Relaxed structures: Cs2HgO2

Biaxial strain was applied to Cs2HgO2 in the (001) plane. Positive strain is tensile. The atoms and the rest of the lattice relaxed, so that the only stress is the imposed one.

Cs2HgO2 (I4/mmm), -2% biaxial strain in the (001) plane, relaxed in PBE (VASP):
{"group": "I4/mmm", "cell": {"a": 4.452, "c": 14.831}, "sites": [["Cs", "4e", 0, 0, 0.3356], ["Hg", "2a", 0, 0, 0], ["O", "4e", 0, 0, 0.135]]}

Cs2HgO2 (I4/mmm), -1% biaxial strain in the (001) plane, relaxed in PBE (VASP):
{"group": "I4/mmm", "cell": {"a": 4.497, "c": 14.718}, "sites": [["Cs", "4e", 0, 0, 0.336], ["Hg", "2a", 0, 0, 0], ["O", "4e", 0, 0, 0.136]]}

Cs2HgO2 (I4/mmm), +1% biaxial strain in the (001) plane, relaxed in PBE (VASP):
{"group": "I4/mmm", "cell": {"a": 4.588, "c": 14.523}, "sites": [["Cs", "4e", 0, 0, 0.3367], ["Hg", "2a", 0, 0, 0], ["O", "4e", 0, 0, 0.1378]]}

Cs2HgO2 (I4/mmm), +2% biaxial strain in the (001) plane, relaxed in PBE (VASP):
{"group": "I4/mmm", "cell": {"a": 4.633, "c": 14.441}, "sites": [["Cs", "4e", 0, 0, 0.3369], ["Hg", "2a", 0, 0, 0], ["O", "4e", 0, 0, 0.1385]]}

Cs2HgO2 (I4/mmm), +2% biaxial strain in the (001) plane, other dimensions held, relaxed in PBE (VASP):
{"group": "I4/mmm", "cell": {"a": 4.633, "c": 14.615}, "sites": [["Cs", "4e", 0, 0, 0.3361], ["Hg", "2a", 0, 0, 0], ["O", "4e", 0, 0, 0.1371]]}
